Computed properties of Au5ZnAs (P4/mmm)

This crystal was derived from Ni5ZnAs (P4/mmm) by replacing Ni by Au.

Structure relaxed by r2SCAN in our DFT code. Also run on that structure: the hybrid HSE06 (our DFT code). Relaxed separately: PBEsol (our DFT code) and the machine-learned potential MACE-MPA-0.

Computing times, on virtual CPUs of a shared Intel Xeon server
Method | k-points | One run
r2SCAN (our DFT code) | 11×11×6 | 2.5 min on 1 CPU
r2SCAN (GPAW) | 11×11×6 | not given
PBEsol (our DFT code) | 11×11×6 | 94 s on 1 CPU
MS-B86bl (VASP) | 11×11×6 | not given
r2SCAN+rVV10 (our DFT code) | 11×11×6 | 1.7 min on 2 CPUs
HSE06 (our DFT code) | 9×9×5 | 70 s on 8 CPUs
MACE-MPA-0 | n/a | under 1 s on 1 CPU
One run is the wall time to compute the 7-atom cell from scratch, at fixed geometry with those k-points, plus any analysis of its bands, orbitals and charges, which differs between methods.

A machine-learned potential finds that this structure, once disturbed, distorts and gains at least 12 meV per atom. HSE06 tends to make a metal's bands too wide and its moments too large, so a GGA is often nearer to measurement. The density of states is a broadened average over interpolated bands, and can be 20% or more from the value at the Fermi level itself.

Property | r2SCAN | HSE06 | PBEsol | MACE-MPA-0
Formation energy (eV/atom) | 0.030 | n/a | 0.017 | 0.006
Volume per atom (Å³) | 18.22 | n/a | 17.78 | 18.89
Bulk modulus (GPa) | n/a | n/a | 131 | 95
Density of states at E_F (states/eV per atom) | 0.35 | 0.27 | 0.37 | n/a
Shear modulus (GPa) | n/a | n/a | 24 | 15
Debye temperature from elasticity (K) | n/a | n/a | 163 | 130
Highest phonon at Γ (cm⁻¹) | n/a | n/a | 153 | 126

It has no band gap in r2SCAN. It has none in HSE06 either.

At 0 K, PBEsol finds no imaginary vibration at the zone centre, though MACE-MPA-0 finds a vibration that is very soft or unstable. In r2SCAN it is unstable against its elements.

The crystal is tetragonal (P4/mmm). Its primitive cell in extended XYZ format, in Å:
7
Lattice="4.1002 0 0 0 4.1002 0 0 0 7.5877" pbc="T T T"
Au 0 0 0
Au 0 2.05 1.976
Au 0 2.05 5.612
Au 2.05 0 1.976
Au 2.05 0 5.612
Zn 2.05 2.05 0
As 0 0 3.794